Monoclinic VPtS3Se from first principles

VPtS3Se was modelled from SnPtS3Se (Pm; itself made from PtS2 by substitution) by replacing Sn by V.

How was it computed?
The geometry is from r2SCAN+rVV10 (VASP, 500 eV cutoff) under symmetry constraints. Single-point runs followed with the hybrid HSE06 (VASP). Values from rev-vdW-DF2 (VASP) follow a separate relaxation.

Computing times, on virtual CPUs of a shared AMD EPYC server
Method | k-points | One run
r2SCAN+rVV10 (VASP) | 7×10×6 | not given
rev-vdW-DF2 (VASP) | 7×10×6 | not given
HSE06 (VASP) | 4×6×3 | not given
PBEsol+DMFT (w2dynamics) | 10×6×6 | 7.5 min on 8 CPUs
One run is the wall time to compute the 6-atom cell from scratch, at fixed geometry with those k-points, plus any analysis of its bands, orbitals and charges, which differs between methods. DMFT's k-points and times are for primitive cells, which can have fewer atoms, and one run covers its bands and all the iterations of its loop.

Spin-orbit coupling is left out of the properties listed below, though the crystal holds Pt. The formation energy's elemental references include the S8 molecule. Bulk VPtS3Se was computed with parallel spins. At its relaxed geometry under rev-vdW-DF2, one antiparallel start ends about 45 meV per magnetic atom higher, and no other order was tried. That test may not hold for r2SCAN+rVV10, which finds much larger moments.

Where are the atoms?
{"space_group": "Pm (No. 6)", "abc_angstrom": [5.725, 3.492, 5.771], "angles": [90, 92.03, 90], "sites": [["S", "1b", 0.2565, 0.5, 0.1555], ["S", "1b", 0.7885, 0.5, 0.8264], ["S", "1a", 0.7309, 0, 0.3256], ["Se", "1a", 0.2347, 0, 0.6705], ["V", "1a", 0.994, 0, 0.049], ["Pt", "1b", 0.9954, 0.5, 0.473]]}

What does the calculation predict?
Property | r2SCAN+rVV10 | HSE06 | rev-vdW-DF2
Band gap (eV) | 0.22 | 0.73 | 0.00
Formation energy (eV/atom) | −0.723 | n/a | −0.640
Spin moment per atom (μB) | 0.17 | 0.17 | 0.16
Volume per atom (Å³) | 19.22 | n/a | 18.78

The r2SCAN+rVV10 gap is so narrow that the bands may be crossed or inverted. Dynamical mean-field theory (PBEsol+DMFT in w2dynamics; U = 4.9 eV and J = 0.64 eV on V d; a static U of 3 eV on S p and 3 eV on Se p) describes the paramagnet at 600 K. Such results depend on U and J, and some true Mott insulators stay metals. The paramagnet is a bad metal, in which d electrons of V scatter too strongly to form quasiparticles, so it has no mass enhancement. It has unscreened d moments of up to 1.1 μB.